Relaxed structures: SnSiO4

In SnSiO4, one O atom in 16 (site 1 of 2) was replaced by N, F or P. All runs used one cell of 24 atoms, in which the atoms and the lattice relaxed.

N substituting for O (site 1 of 2) in SnSiO4 (C2221), 1 in 16, spin-polarized, relaxed in PBE:
24
Lattice="7.501 0.0319 -0.0283 -0.0323 -7.4622 0.0198 -3.7054 3.735 -7.5653" pbc="T T T"
Si -2.338 -3.725 -7.519
N 0.383 -1.281 -7.424
O -3.261 2.422 -7.297
O -1.456 -3.527 -6.158
O 2.351 0.273 -6.226
Sn 0.001 -2.278 -5.689
Sn 3.812 1.472 -5.692
O 1.43 -3.513 -5.133
O -2.234 0.238 -5.145
O 3.308 -5.011 -4.052
O -0.503 -1.377 -4.015
Si 2.335 -3.714 -3.786
Si -1.39 -0.023 -3.761
O 3.25 -2.374 -3.526
O -0.41 1.263 -3.478
O 5.173 -0.173 -2.455
O 1.473 -3.96 -2.412
Sn 0.038 -5.17 -1.873
Sn 3.726 -1.374 -1.921
O 6.082 -3.934 -1.37
O 2.267 -0.207 -1.353
O 4.239 -2.352 -0.298
O 0.431 -6.133 -0.221
Si 5.185 -3.663 -0.031

F substituting for O (site 1 of 2) in SnSiO4 (C2221), 1 in 16, spin-polarized, relaxed in PBE:
24
Lattice="7.4487 0.0065 -0.0985 -0.0067 -7.6036 0.1906 -3.6206 3.9916 -7.8799" pbc="T T T"
Si -2.269 3.975 -7.864
O -3.174 2.633 -7.561
O 2.429 0.502 -6.638
O -1.381 -3.388 -6.339
Sn 3.897 1.659 -6.009
Sn 0.099 -2.272 -5.594
O -2.131 0.429 -5.354
O 1.141 -3.782 -4.79
O 3.46 -4.965 -4.194
O -0.748 -1.385 -4.004
Si -1.454 0.085 -3.891
Si 2.345 -3.87 -3.695
O 3.075 -2.405 -3.531
O -0.357 1.255 -3.547
O 4.901 0.061 -2.763
O 1.782 -4.334 -2.219
Sn 3.69 -1.293 -2.053
Sn 0.161 -5.339 -1.777
O 6.257 -3.968 -1.466
O 2.206 -0.221 -1.372
O 4.502 -2.189 -0.516
Si 5.314 -3.565 -0.211
O 0.35 -6.343 -0.104
F 4.212 -4.747 -0.031

P substituting for O (site 1 of 2) in SnSiO4 (C2221), 1 in 16, spin-polarized, relaxed in PBE:
24
Lattice="7.6006 0.1176 -0.1022 -0.1186 -7.5941 0.1196 -3.6362 3.8598 -7.6553" pbc="T T T"
Si -2.379 -3.748 -7.471
O -3.265 2.562 -7.367
O 2.525 0.47 -6.351
O -1.529 -3.58 -6.089
Sn 3.992 1.683 -5.821
Sn -0.043 -2.309 -5.646
O -2.134 0.374 -5.232
O 1.288 -3.597 -4.949
O 3.403 -4.948 -4.076
O -0.611 -1.383 -3.991
Si -1.422 0.022 -3.789
Si 2.334 -3.754 -3.714
O 3.164 -2.356 -3.481
O -0.393 1.246 -3.418
O 5.086 0.007 -2.669
O 1.614 -4.161 -2.291
Sn 3.77 -1.266 -1.986
Sn 0.085 -5.271 -1.79
O 6.36 -3.778 -1.423
O 2.25 -0.24 -1.313
O 4.496 -2.169 -0.404
P 3.977 -5.27 -0.274
O 0.368 -6.249 -0.117
Si 5.39 -3.515 -0.127
